Crystal record: Zr4Pt7Ge6 (Im-3m)

This crystal was built from Zr4Co7Ge6 (Im-3m) by replacing Co by Pt.

How was it computed?
VASP relaxed the cell in r2SCAN, with PBE PAW potentials (Ge_d, Zr_sv, Pt), a 500 eV cutoff, Gaussian smearing of 0.1 eV. A copy was also relaxed with PBEsol (Quantum ESPRESSO) and the machine-learned potential PET-OMat-S.

Computing times, on virtual CPUs of a shared Intel Xeon server
Method | k-points | One run
r2SCAN (VASP) | 6×6×6 | not given
r2SCAN (GPAW) | 6×6×6 | 7.4 min on 8 CPUs
PBEsol (Quantum ESPRESSO) | 6×6×6 | not given
TPSS (VASP) | 6×6×6 | not given
PET-OMat-S | n/a | under 1 s on 1 CPU
One run is the wall time to compute the 17-atom cell from scratch, at fixed geometry with those k-points, plus any analysis of its bands, orbitals and charges, which differs between methods.

A machine-learned potential finds that this structure, once disturbed, distorts and gains at least 27 meV per atom. The density of states is a broadened average over interpolated bands, and can be 20% or more from the value at the Fermi level itself.

Where are the atoms?
The crystal is cubic (Im-3m). Its primitive cell in extended XYZ format, in Å:
17
Lattice="-4.1581 4.1581 4.1581 4.1581 -4.1581 4.1581 4.1581 4.1581 -4.1581" pbc="T T T"
Pt 0 0 0
Pt 0 4.158 2.079
Pt 2.079 4.158 0
Pt 2.079 0 4.158
Pt 4.158 2.079 0
Pt 0 2.079 4.158
Pt 4.158 0 2.079
Ge 0 2.594 0
Ge 0 0 5.722
Ge 0 5.722 0
Ge 5.722 0 0
Ge 0 0 2.594
Ge 2.594 0 0
Zr 2.079 -2.079 2.079
Zr -2.079 2.079 2.079
Zr 2.079 2.079 2.079
Zr 2.079 2.079 -2.079

What does the calculation predict?
Formation energy (eV/atom): r2SCAN gives −0.762, PBEsol gives −0.771, PET-OMat-S gives −0.716
Volume per atom (Å³): r2SCAN gives 16.92, PBEsol gives 16.56, PET-OMat-S gives 17.27
Bulk modulus (GPa): PET-OMat-S gives 152
Density of states within 0.4 eV of E_F (states/eV per atom): r2SCAN gives 0.70, PBEsol gives 0.73

It has no band gap in r2SCAN, and the states at the Fermi level are mainly Pt d and Zr d.

What is known of its stability?
At 0 K, PET-OMat-S finds it unstable, with imaginary vibration at the zone centre (down to 87i cm⁻¹).